Relaxed structures: Be

Biaxial strain was applied to pure Be in the (10-10) plane. Positive strain is tensile. The atoms and the rest of the lattice relaxed, so that the only stress is the imposed one.

Be (P63/mmc), -1.5% biaxial strain in the (10-10) plane, relaxed in PBEsol (our DFT code):
{"group": "Cmcm", "cell": {"a": 2.219, "b": 3.915, "c": 3.511}, "sites": [["Be", "4c", 0, 0.335, 0.25]]}

Be (P63/mmc), -1.5% biaxial strain in the (10-10) plane, relaxed in PBE (VASP):
{"group": "Cmcm", "cell": {"a": 2.227, "b": 3.931, "c": 3.521}, "sites": [["Be", "4c", 0, 0.335, 0.25]]}

Be (P63/mmc), -1.5% biaxial strain in the (10-10) plane, relaxed in r2SCAN (our DFT code):
{"group": "Cmcm", "cell": {"a": 2.225, "b": 3.925, "c": 3.522}, "sites": [["Be", "4c", 0, 0.3351, 0.25]]}

Be (P63/mmc), -0.75% biaxial strain in the (10-10) plane, relaxed in PBEsol (our DFT code):
{"group": "Cmcm", "cell": {"a": 2.236, "b": 3.908, "c": 3.537}, "sites": [["Be", "4c", 0, 0.3341, 0.25]]}

Be (P63/mmc), -0.75% biaxial strain in the (10-10) plane, relaxed in PBE (VASP):
{"group": "Cmcm", "cell": {"a": 2.244, "b": 3.922, "c": 3.548}, "sites": [["Be", "4c", 0, 0.3341, 0.25]]}

Be (P63/mmc), -0.75% biaxial strain in the (10-10) plane, relaxed in r2SCAN (our DFT code):
{"group": "Cmcm", "cell": {"a": 2.242, "b": 3.918, "c": 3.548}, "sites": [["Be", "4c", 0, 0.3342, 0.25]]}

Be (P63/mmc), +0.75% biaxial strain in the (10-10) plane, relaxed in PBEsol (our DFT code):
{"group": "Cmcm", "cell": {"a": 2.27, "b": 3.895, "c": 3.591}, "sites": [["Be", "4c", 0, 0.3325, 0.25]]}

Be (P63/mmc), +0.75% biaxial strain in the (10-10) plane, relaxed in PBE (VASP):
{"group": "Cmcm", "cell": {"a": 2.278, "b": 3.908, "c": 3.601}, "sites": [["Be", "4c", 0, 0.3325, 0.25]]}

Be (P63/mmc), +0.75% biaxial strain in the (10-10) plane, relaxed in r2SCAN (our DFT code):
{"group": "Cmcm", "cell": {"a": 2.276, "b": 3.907, "c": 3.602}, "sites": [["Be", "4c", 0, 0.3324, 0.25]]}

Be (P63/mmc), +1.5% biaxial strain in the (10-10) plane, relaxed in PBEsol (our DFT code):
{"group": "Cmcm", "cell": {"a": 2.287, "b": 3.889, "c": 3.618}, "sites": [["Be", "4c", 0, 0.3317, 0.25]]}

Be (P63/mmc), +1.5% biaxial strain in the (10-10) plane, relaxed in PBE (VASP):
{"group": "Cmcm", "cell": {"a": 2.295, "b": 3.901, "c": 3.628}, "sites": [["Be", "4c", 0, 0.3317, 0.25]]}

Be (P63/mmc), +1.5% biaxial strain in the (10-10) plane, relaxed in r2SCAN (our DFT code):
{"group": "Cmcm", "cell": {"a": 2.293, "b": 3.901, "c": 3.629}, "sites": [["Be", "4c", 0, 0.3315, 0.25]]}

Be (P63/mmc), +1.5% biaxial strain in the (10-10) plane, other dimensions held, relaxed in PBEsol (our DFT code):
{"group": "Cmcm", "cell": {"a": 2.287, "b": 3.902, "c": 3.618}, "sites": [["Be", "4c", 0, 0.332, 0.25]]}

Be (P63/mmc), +1.5% biaxial strain in the (10-10) plane, other dimensions held, relaxed in PBE (VASP):
{"group": "Cmcm", "cell": {"a": 2.295, "b": 3.916, "c": 3.628}, "sites": [["Be", "4c", 0, 0.332, 0.25]]}

Be (P63/mmc), +1.5% biaxial strain in the (10-10) plane, other dimensions held, relaxed in r2SCAN (our DFT code):
{"group": "Cmcm", "cell": {"a": 2.293, "b": 3.913, "c": 3.629}, "sites": [["Be", "4c", 0, 0.3319, 0.25]]}
